Relaxed structures: PdAu2Ag5

One point defect at a time was put into PdAu2Ag5: Au-on-Pd antisite; Au vacancy; Pd-on-Au antisite. The perfect cell has 32 atoms. Its lattice was held, and the atoms relaxed.

PdAu2Ag5 (Pbam), relaxed in PBEsol:
{"group": "Pbam", "cell": {"a": 5.67, "b": 11.329, "c": 4.085}, "sites": [["Ag", "2c", 0, 0.5, 0], ["Ag", "4g", 0.0032, 0.249, 0], ["Ag", "4h", 0.2488, 0.6246, 0.5], ["Au", "4h", 0.2451, 0.8765, 0.5], ["Pd", "2a", 0, 0, 0]]}

A neutral Au-on-Pd antisite in PdAu2Ag5 (Pbam), 32-atom cell, relaxed in r2SCAN:
{"group": "C2/m", "cell": {"a": 11.465, "b": 8.273, "c": 11.454, "beta": 90.0}, "sites": [["Ag", "2c", 0, 0, 0.5], ["Ag", "2d", 0, 0.5, 0.5], ["Ag", "4i", 0.0014, 0, 0.2507], ["Ag", "4i", 0.0016, 0.5, 0.2496], ["Ag", "4i", 0.2483, 0, 0.7481], ["Ag", "4i", 0.2487, 0.5, 0.7482], ["Ag", "4i", 0.2491, 0.5, 0.0001], ["Ag", "8j", 0.1245, 0.2502, 0.624], ["Ag", "8j", 0.126, 0.2518, 0.1254], ["Au", "2a", 0, 0, 0], ["Au", "8j", 0.1235, 0.2523, 0.8752], ["Au", "8j", 0.1275, 0.2502, 0.3769], ["Pd", "2b", 0, 0.5, 0], ["Pd", "4i", 0.2498, 0, 0.5]]}

A neutral Au-on-Pd antisite in PdAu2Ag5 (Pbam), 32-atom cell, relaxed in PBEsol:
{"group": "C2/m", "cell": {"a": 11.34, "b": 8.17, "c": 11.329, "beta": 90.0}, "sites": [["Ag", "2c", 0, 0, 0.5], ["Ag", "2d", 0, 0.5, 0.5], ["Ag", "4i", 0.0014, 0, 0.2507], ["Ag", "4i", 0.0015, 0.5, 0.2497], ["Ag", "4i", 0.2483, 0, 0.7483], ["Ag", "4i", 0.2488, 0.5, 0.7484], ["Ag", "4i", 0.2492, 0.5, 0.0001], ["Ag", "8j", 0.1245, 0.2502, 0.6241], ["Ag", "8j", 0.126, 0.2517, 0.1255], ["Au", "2a", 0, 0, 0], ["Au", "8j", 0.1235, 0.2521, 0.8753], ["Au", "8j", 0.1274, 0.2502, 0.3768], ["Pd", "2b", 0, 0.5, 0], ["Pd", "4i", 0.2498, 0, 0.5]]}

A neutral Au vacancy in PdAu2Ag5 (Pbam), 32-atom cell, relaxed in r2SCAN:
31
Lattice="-5.7327 0 -4.1363 5.7327 0 -4.1363 0 -11.4542 0" pbc="T T T"
Ag 0.003 -8.605 -8.264
Ag 1.398 -10.164 -6.205
Au -1.41 -10.052 -6.205
Ag -1.442 -7.149 -6.205
Au 1.457 -7.146 -6.205
Au -1.403 -4.292 -6.205
Ag 1.453 -4.246 -6.205
Ag -1.327 -1.408 -6.205
Ag 0.037 -2.812 -4.156
Pd -0.038 -11.449 -4.102
Ag -2.875 -8.597 -4.127
Ag 0.003 -8.605 -4.145
Ag 2.857 -8.597 -4.146
Ag -5.719 -5.712 -4.135
Pd -2.862 -5.719 -4.137
Ag 0.013 -5.712 -4.138
Pd 2.871 -5.719 -4.136
Ag -2.85 -2.865 -4.144
Ag 2.882 -2.865 -4.129
Ag -5.696 -2.812 -4.116
Ag -2.908 -0.038 -4.128
Ag 2.825 -0.038 -4.144
Au -1.473 -10.048 -2.068
Ag 1.411 -10.03 -2.068
Ag -1.428 -7.148 -2.068
Au 1.457 -7.141 -2.068
Au -1.463 -4.295 -2.068
Ag 1.452 -4.291 -2.068
Ag -1.475 -1.435 -2.068
Au 1.417 -1.414 -2.068
Pd -0.038 -11.449 -0.034

A neutral Au vacancy in PdAu2Ag5 (Pbam), 32-atom cell, relaxed in PBEsol:
31
Lattice="-5.67 0 -4.0848 5.67 0 -4.0848 0 -11.3286 0" pbc="T T T"
Ag 0.005 -8.51 -8.161
Ag 1.39 -10.033 -6.127
Au -1.396 -9.941 -6.127
Ag -1.423 -7.074 -6.127
Au 1.441 -7.069 -6.127
Au -1.397 -4.248 -6.127
Ag 1.433 -4.202 -6.127
Ag -1.335 -1.397 -6.127
Pd -0.031 -11.327 -4.059
Ag -2.841 -8.503 -4.076
Ag 0.005 -8.51 -4.093
Ag 2.829 -8.503 -4.094
Ag -5.658 -5.65 -4.082
Pd -2.831 -5.656 -4.084
Ag 0.012 -5.65 -4.087
Pd 2.839 -5.656 -4.086
Ag -5.642 -2.787 -4.065
Ag -2.825 -2.832 -4.088
Ag 0.028 -2.787 -4.105
Ag 2.845 -2.832 -4.082
Ag -2.871 -0.033 -4.074
Ag 2.799 -0.033 -4.095
Au -1.445 -9.936 -2.042
Ag 1.402 -9.92 -2.042
Ag -1.41 -7.072 -2.042
Au 1.441 -7.063 -2.042
Au -1.443 -4.249 -2.042
Ag 1.432 -4.242 -2.042
Ag -1.455 -1.419 -2.042
Au 1.402 -1.399 -2.042
Pd -0.031 -11.327 -0.025

A neutral Pd-on-Au antisite in PdAu2Ag5 (Pbam), 32-atom cell, relaxed in r2SCAN:
32
Lattice="-5.7327 0 -4.1363 5.7327 0 -4.1363 0 -11.4542 0" pbc="T T T"
Ag 0.001 -5.722 -8.27
Ag 0 -2.835 -8.257
Ag 1.426 -10.066 -6.205
Au -1.412 -10.046 -6.205
Ag -1.434 -7.15 -6.205
Au 1.459 -7.143 -6.205
Au -1.456 -4.303 -6.205
Ag 1.432 -4.283 -6.205
Ag -1.407 -1.42 -6.205
Pd 1.423 -1.429 -6.205
Ag 0 -2.835 -4.152
Ag -5.719 -8.605 -4.132
Ag -2.855 -8.584 -4.133
Ag 0.013 -8.605 -4.141
Ag 2.877 -8.584 -4.14
Pd -2.867 -5.724 -4.136
Ag 0.001 -5.722 -4.139
Pd 2.866 -5.724 -4.137
Ag -2.879 -2.868 -4.129
Ag 2.854 -2.868 -4.144
Ag -2.881 -0.014 -4.124
Pd -0.005 -0.003 -4.137
Ag 2.851 -0.014 -4.149
Pd 5.728 -0.003 -4.136
Au -1.416 -10.043 -2.068
Ag 1.432 -10.033 -2.068
Ag -1.429 -7.15 -2.068
Au 1.459 -7.141 -2.068
Au -1.456 -4.306 -2.068
Ag 1.431 -4.295 -2.068
Ag -1.447 -1.429 -2.068
Au 1.409 -1.414 -2.068

A neutral Pd-on-Au antisite in PdAu2Ag5 (Pbam), 32-atom cell, relaxed in PBEsol:
32
Lattice="-5.67 0 -4.0848 5.67 0 -4.0848 0 -11.3286 0" pbc="T T T"
Ag 0.001 -5.66 -8.167
Ag -0.002 -2.807 -8.155
Pd -0.002 -0.005 -8.167
Au -1.399 -9.934 -6.127
Ag 1.414 -9.948 -6.127
Ag -1.417 -7.074 -6.127
Au 1.442 -7.065 -6.127
Au -1.44 -4.256 -6.127
Ag 1.415 -4.236 -6.127
Ag -1.399 -1.407 -6.127
Pd 1.404 -1.409 -6.127
Ag -5.657 -8.511 -4.081
Ag -2.825 -8.491 -4.082
Ag 0.013 -8.511 -4.088
Ag 2.845 -8.491 -4.088
Pd -2.836 -5.66 -4.084
Ag 0.001 -5.66 -4.087
Pd 2.834 -5.66 -4.086
Ag -2.848 -2.835 -4.077
Ag -0.002 -2.807 -4.099
Ag 2.822 -2.835 -4.092
Ag -2.847 -0.012 -4.074
Pd -0.002 -0.005 -4.088
Ag 2.823 -0.012 -4.096
Au -1.399 -9.933 -2.042
Ag 1.418 -9.922 -2.042
Ag -1.412 -7.074 -2.042
Au 1.442 -7.064 -2.042
Au -1.438 -4.258 -2.042
Ag 1.414 -4.247 -2.042
Ag -1.431 -1.414 -2.042
Au 1.395 -1.4 -2.042
